Relaxed structures: AgAlO2

In AgAlO2, one O atom in 16 (2-fold site) was replaced by H or Br. All runs used one cell of 32 atoms, in which the atoms and the lattice relaxed.

H substituting for O (2-fold site) in AgAlO2 (Pna21), 1 in 16, relaxed in r2SCAN:
32
Lattice="-5.4034 -0.0746 5.4177 5.4049 0.0872 5.4192 -5.3021 6.9034 0.0074" pbc="T T T"
H 0.768 1.31 2.367
O -1.945 2.183 2.422
Al -3.031 0.818 2.728
Ag -3.025 4.379 2.734
Ag -5.543 6.144 2.698
Al -0.334 2.713 2.762
O -2.951 0.432 4.442
O 2.444 0.51 4.445
O -5.466 2.88 4.438
O -0.023 2.99 4.437
O -6.03 5.632 5.026
O -0.603 5.753 5.032
O -3.298 4.66 5.108
Ag 0.202 0.85 5.436
Ag -2.333 2.497 5.435
Al -4.987 4.262 5.406
Al -7.71 5.984 5.426
Al -2.29 6.066 5.443
Ag 3.112 2.594 5.465
Al 0.408 4.367 5.452
Ag -5.13 0.806 5.557
O -5.16 3.854 7.109
O -7.895 6.419 7.129
O 0.16 4.021 7.156
O -2.366 6.477 7.154
O 0.709 1.267 7.726
O -2.005 2.268 7.838
Al -0.298 2.647 8.144
Ag -5.577 6.021 8.125
Al -2.924 0.839 8.182
Ag -2.982 4.448 8.187
O -3.303 4.653 10.558

H substituting for O (2-fold site) in AgAlO2 (Pna21), 1 in 16, relaxed in PBEsol (doubtful: this method may have relaxed the cell to another structure than the given one):
32
Lattice="-5.4213 -0.0651 5.4155 5.4066 0.0724 5.4009 -5.3257 6.8014 0.012" pbc="T T T"
H 0.663 1.135 2.255
O -2.096 2.232 2.413
Al -3.105 0.8 2.73
Al -0.475 2.735 2.745
Ag -5.494 6.245 2.69
Ag -3.134 4.381 2.758
O 2.44 0.495 4.443
O -5.47 2.767 4.444
O -0.079 2.945 4.416
O -3.019 0.429 4.456
O -6.023 5.544 4.891
O -0.561 5.734 5.039
O -3.268 4.548 5.107
Ag 0.203 0.846 5.382
Ag 3.155 2.499 5.444
Al -4.982 4.189 5.363
Al -7.693 5.872 5.385
Ag -2.328 2.411 5.464
Al 0.411 4.306 5.45
Al -2.266 5.969 5.459
Ag -5.046 0.878 5.769
O -5.212 3.821 7.076
O -7.78 6.26 7.115
O 0.124 4.007 7.168
O -2.351 6.353 7.184
O 0.637 1.201 7.653
O -2.072 2.256 7.823
Al -0.344 2.597 8.117
Al -2.907 0.761 8.155
Ag -3.081 4.384 8.19
Ag -5.591 5.895 8.166
O -3.297 4.517 10.543

H substituting for O (2-fold site) in AgAlO2 (Pna21), 1 in 16, relaxed in r2SCAN+rVV10:
32
Lattice="-5.3748 -0.0779 5.3992 5.3736 0.0913 5.3981 -5.2675 6.8685 0.0092" pbc="T T T"
H 0.734 1.273 2.329
O -1.959 2.187 2.422
Al -3.03 0.811 2.721
Ag -3.011 4.365 2.724
Ag -5.476 6.169 2.684
Al -0.346 2.707 2.75
O -2.957 0.425 4.432
O 2.419 0.509 4.431
O -5.428 2.843 4.428
O -0.017 2.974 4.42
O -5.982 5.6 4.971
O -0.578 5.747 5.01
O -3.259 4.626 5.091
Ag 0.192 0.844 5.413
Ag -2.316 2.471 5.419
Ag 3.099 2.569 5.446
Al -4.949 4.234 5.378
Al 0.412 4.35 5.437
Al -7.654 5.945 5.401
Al -2.264 6.038 5.427
Ag -5.09 0.81 5.605
O -5.134 3.837 7.079
O 0.145 4.023 7.14
O -7.817 6.376 7.104
O -2.338 6.447 7.136
O 0.686 1.259 7.68
O -2.017 2.269 7.812
Al -2.91 0.825 8.15
Al -0.309 2.639 8.114
Ag -5.534 5.983 8.099
Ag -2.971 4.438 8.163
O -3.269 4.612 10.53

H substituting for O (2-fold site) in AgAlO2 (Pna21), 1 in 16, relaxed in HSE06:
32
Lattice="-5.4431 -0.0466 5.4292 5.431 0.0557 5.4173 -5.3734 6.9657 0.0117" pbc="T T T"
H 0.759 1.316 2.393
O -1.951 2.185 2.396
Al -3.045 0.834 2.733
Ag -3.066 4.394 2.737
Ag -5.64 6.176 2.709
Al -0.357 2.736 2.766
O -2.935 0.465 4.45
O -0.068 3.003 4.447
O 2.482 0.503 4.453
O -5.538 2.929 4.451
O -3.381 4.72 5.11
O -6.121 5.686 5.051
O -0.664 5.77 5.069
Ag -2.376 2.565 5.435
Al -5.068 4.318 5.419
Al -7.802 6.062 5.436
Ag -5.133 0.83 5.508
Ag 0.244 0.847 5.45
Ag 3.094 2.64 5.454
Al 0.367 4.388 5.457
Al -2.352 6.107 5.458
O -5.213 3.899 7.124
O -8.003 6.493 7.138
O 0.152 4.016 7.16
O -2.443 6.511 7.17
O 0.715 1.266 7.756
O -2.014 2.264 7.833
Al -2.939 0.845 8.197
Al -0.308 2.644 8.152
Ag -3.037 4.445 8.183
Ag -5.703 6.075 8.154
O -3.393 4.72 10.541

Br substituting for O (2-fold site) in AgAlO2 (Pna21), 1 in 16, relaxed in r2SCAN:
32
Lattice="-5.6252 0.0858 5.4766 5.5783 -0.0622 5.4307 -5.6961 7.1735 0.0377" pbc="T T T"
Br 0.52 0.924 2.281
O -2.244 2.437 2.377
Al -3.156 0.971 2.782
Al -0.686 3.011 2.834
Ag -3.247 4.606 2.843
Ag -6.541 5.757 2.844
O 2.795 0.465 4.493
O -2.886 0.6 4.492
O -0.264 3.139 4.501
O -5.838 3.196 4.485
Ag -5.326 0.921 5.074
O -3.659 4.925 5.185
O -0.871 5.807 5.248
O -6.416 5.953 5.155
Ag 2.991 2.715 5.378
Ag 0.402 0.968 5.494
Ag -2.631 2.772 5.497
Al 0.275 4.492 5.507
Al -5.363 4.566 5.486
Al -8.109 6.365 5.49
Al -2.553 6.252 5.571
O 0.233 4.025 7.199
O -5.546 4.18 7.209
O -8.148 6.67 7.235
O -2.813 6.725 7.241
O -1.98 2.3 7.799
O 0.713 1.283 7.908
Al -0.305 2.705 8.205
Al -2.719 0.814 8.271
Ag -3.359 4.293 8.263
Ag -5.909 6.267 8.269
O -3.675 4.989 10.58

Br substituting for O (2-fold site) in AgAlO2 (Pna21), 1 in 16, relaxed in PBEsol:
32
Lattice="-5.619 0.1163 5.4711 5.5616 -0.0841 5.4144 -5.7189 7.1155 0.0488" pbc="T T T"
Br 0.483 0.908 2.3
O -2.263 2.413 2.301
Al -3.182 0.958 2.756
Al -0.734 3.021 2.85
Ag -3.194 4.54 2.86
Ag -6.567 5.714 2.862
O 2.78 0.473 4.494
O -2.891 0.63 4.477
O -0.334 3.078 4.539
O -5.885 3.162 4.508
Ag -5.24 0.992 5.126
O -3.658 4.862 5.143
O -6.401 5.956 5.149
O -0.86 5.783 5.242
Ag 2.933 2.673 5.332
Ag 0.435 0.991 5.463
Ag -2.691 2.751 5.468
Al 0.264 4.439 5.514
Al -5.37 4.546 5.488
Al -8.109 6.333 5.475
Al -2.559 6.191 5.566
O 0.254 4.025 7.229
O -5.523 4.203 7.23
O -8.201 6.615 7.226
O -2.852 6.606 7.249
O -2.008 2.313 7.735
O 0.662 1.235 7.857
Al -0.33 2.681 8.192
Al -2.745 0.829 8.252
Ag -3.374 4.219 8.251
Ag -6.027 6.221 8.342
O -3.676 4.921 10.529

Br substituting for O (2-fold site) in AgAlO2 (Pna21), 1 in 16, relaxed in r2SCAN+rVV10:
32
Lattice="-5.5911 0.0897 5.4595 5.5465 -0.0656 5.4158 -5.6677 7.1498 0.0369" pbc="T T T"
Br 0.505 0.914 2.28
O -2.243 2.426 2.353
Al -3.146 0.962 2.77
Al -0.692 3.001 2.827
Ag -3.212 4.589 2.835
Ag -6.492 5.732 2.839
O 2.779 0.469 4.487
O -2.867 0.608 4.479
O -0.272 3.119 4.494
O -5.818 3.187 4.472
Ag -5.285 0.939 5.071
O -6.366 5.95 5.14
O -3.63 4.901 5.159
O -0.856 5.793 5.234
Ag 2.964 2.705 5.36
Ag 0.403 0.974 5.477
Ag -2.628 2.761 5.48
Al 0.279 4.473 5.49
Al -5.331 4.554 5.468
Al -8.058 6.352 5.471
Al -2.537 6.23 5.556
O 0.247 4.009 7.18
O -5.511 4.169 7.187
O -8.105 6.65 7.213
O -2.808 6.682 7.227
O -1.982 2.304 7.766
O 0.693 1.263 7.882
Al -2.71 0.817 8.248
Al -0.308 2.695 8.178
Ag -3.338 4.286 8.23
Ag -5.887 6.236 8.264
O -3.642 4.969 10.536

Br substituting for O (2-fold site) in AgAlO2 (Pna21), 1 in 16, relaxed in HSE06:
32
Lattice="-5.6464 0.072 5.4748 5.6148 -0.0516 5.4448 -5.7096 7.1918 0.0275" pbc="T T T"
Br 0.548 0.948 2.274
O -2.236 2.441 2.407
Al -3.157 0.969 2.786
Al -0.675 3.022 2.838
Ag -3.3 4.625 2.833
Ag -6.543 5.801 2.828
O 2.8 0.464 4.502
O -2.904 0.581 4.495
O -5.831 3.195 4.478
O -0.245 3.156 4.5
Ag -5.337 0.893 5.074
O -6.455 5.938 5.146
O -3.672 4.947 5.194
O -0.872 5.822 5.228
Ag 3.088 2.742 5.408
Ag 0.411 0.941 5.486
Ag -2.591 2.773 5.515
Al 0.281 4.514 5.508
Al -5.376 4.57 5.482
Al -8.147 6.362 5.484
Al -2.552 6.269 5.569
O 0.222 4.04 7.2
O -5.57 4.181 7.206
O -8.172 6.682 7.23
O -2.788 6.759 7.239
O -1.957 2.288 7.825
O 0.75 1.296 7.913
Al -0.281 2.71 8.214
Ag -5.922 6.292 8.233
Al -2.708 0.806 8.283
Ag -3.371 4.314 8.273
O -3.685 5.002 10.597
